Relaxed structures: La2MnIr4As3

In La2MnIr4As3, one As atom in 9 (4-fold site) was replaced by Sb or Pb. All runs used one cell of 30 atoms, in which the atoms and the lattice relaxed.

La2MnIr4As3 (C222), spin-polarized, not the ground state, relaxed in r2SCAN:
{"group": "C222", "cell": {"a": 5.943, "b": 5.944, "c": 10.494}, "sites": [["As", "2b", 0, 0.5, 0], ["As", "4k", 0.25, 0.25, 0.3652], ["Ir", "2c", 0, 0.5, 0.5], ["Ir", "2d", 0, 0, 0.5], ["Ir", "4k", 0.25, 0.25, 0.1342], ["La", "4k", 0.25, 0.25, 0.7521], ["Mn", "2a", 0, 0, 0]]}

La2MnIr4As3 (started in C222), spin-polarized, not the ground state, relaxed in PBEsol (doubtful: it relaxed to a cell whose proportions differ from the given one's by over 8%):
{"group": "P-4m2", "cell": {"a": 4.189, "c": 10.2}, "sites": [["As", "1b", 0.5, 0.5, 0], ["As", "2g", 0, 0.5, 0.3618], ["Ir", "1c", 0.5, 0.5, 0.5], ["Ir", "1d", 0, 0, 0.5], ["Ir", "2g", 0, 0.5, 0.124], ["La", "2g", 0, 0.5, 0.7558], ["Mn", "1a", 0, 0, 0]]}

Sb substituting for As (4-fold site) in La2MnIr4As3 (C222), 1 in 9, spin-polarized, not the ground state, relaxed in r2SCAN:
{"group": "C222", "cell": {"a": 5.951, "b": 17.855, "c": 10.611}, "sites": [["As", "4g", 0, 0.3317, 0], ["As", "4k", 0.25, 0.25, 0.6345], ["As", "8l", 0.2488, 0.0832, 0.3672], ["Ir", "2c", 0, 0.5, 0.5], ["Ir", "2d", 0, 0, 0.5], ["Ir", "4h", 0, 0.1672, 0.5], ["Ir", "4h", 0, 0.333, 0.5], ["Ir", "4k", 0.25, 0.25, 0.8635], ["Ir", "8l", 0.2399, 0.4131, 0.1395], ["La", "4k", 0.25, 0.25, 0.2497], ["La", "8l", 0.2483, 0.4158, 0.7474], ["Mn", "2b", 0, 0.5, 0], ["Mn", "4g", 0, 0.1671, 0], ["Sb", "2a", 0, 0, 0]]}

Sb substituting for As (4-fold site) in La2MnIr4As3 (C222), 1 in 9, spin-polarized, not the ground state, relaxed in PBEsol (doubtful: it relaxed to a cell whose proportions differ from the given one's by over 8%):
{"group": "C222", "cell": {"a": 5.911, "b": 17.735, "c": 10.454}, "sites": [["As", "4g", 0, 0.3318, 0], ["As", "4k", 0.25, 0.25, 0.637], ["As", "8l", 0.2491, 0.0833, 0.3658], ["Ir", "2c", 0, 0.5, 0.5], ["Ir", "2d", 0, 0, 0.5], ["Ir", "4h", 0, 0.1673, 0.5], ["Ir", "4h", 0, 0.3328, 0.5], ["Ir", "4k", 0.25, 0.25, 0.8688], ["Ir", "8l", 0.2399, 0.4131, 0.136], ["La", "4k", 0.25, 0.25, 0.2471], ["La", "8l", 0.2486, 0.4159, 0.7493], ["Mn", "2b", 0, 0.5, 0], ["Mn", "4g", 0, 0.1667, 0], ["Sb", "2a", 0, 0, 0]]}

Pb substituting for As (4-fold site) in La2MnIr4As3 (C222), 1 in 9, spin-polarized, not the ground state, relaxed in r2SCAN:
{"group": "C222", "cell": {"a": 5.945, "b": 17.842, "c": 10.705}, "sites": [["As", "4g", 0, 0.3309, 0], ["As", "4k", 0.25, 0.25, 0.6342], ["As", "8l", 0.2491, 0.0832, 0.369], ["Ir", "2c", 0, 0.5, 0.5], ["Ir", "2d", 0, 0, 0.5], ["Ir", "4h", 0, 0.1673, 0.5], ["Ir", "4h", 0, 0.3329, 0.5], ["Ir", "4k", 0.25, 0.25, 0.862], ["Ir", "8l", 0.2306, 0.4104, 0.1448], ["La", "4k", 0.25, 0.25, 0.2502], ["La", "8l", 0.25, 0.4162, 0.7462], ["Mn", "2b", 0, 0.5, 0], ["Mn", "4g", 0, 0.1663, 0], ["Pb", "2a", 0, 0, 0]]}

Pb substituting for As (4-fold site) in La2MnIr4As3 (C222), 1 in 9, spin-polarized, not the ground state, relaxed in PBEsol (doubtful: it relaxed to a cell whose proportions differ from the given one's by over 8%):
{"group": "C222", "cell": {"a": 5.894, "b": 17.692, "c": 10.579}, "sites": [["As", "4g", 0, 0.3312, 0], ["As", "4k", 0.25, 0.25, 0.6366], ["As", "8l", 0.2489, 0.0833, 0.3679], ["Ir", "2c", 0, 0.5, 0.5], ["Ir", "2d", 0, 0, 0.5], ["Ir", "4h", 0, 0.1676, 0.5], ["Ir", "4h", 0, 0.3326, 0.5], ["Ir", "4k", 0.25, 0.25, 0.8668], ["Ir", "8l", 0.2312, 0.4103, 0.1419], ["La", "4k", 0.25, 0.25, 0.248], ["La", "8l", 0.2498, 0.0836, 0.7471], ["Mn", "2b", 0, 0.5, 0], ["Mn", "4g", 0, 0.166, 0], ["Pb", "2a", 0, 0, 0]]}
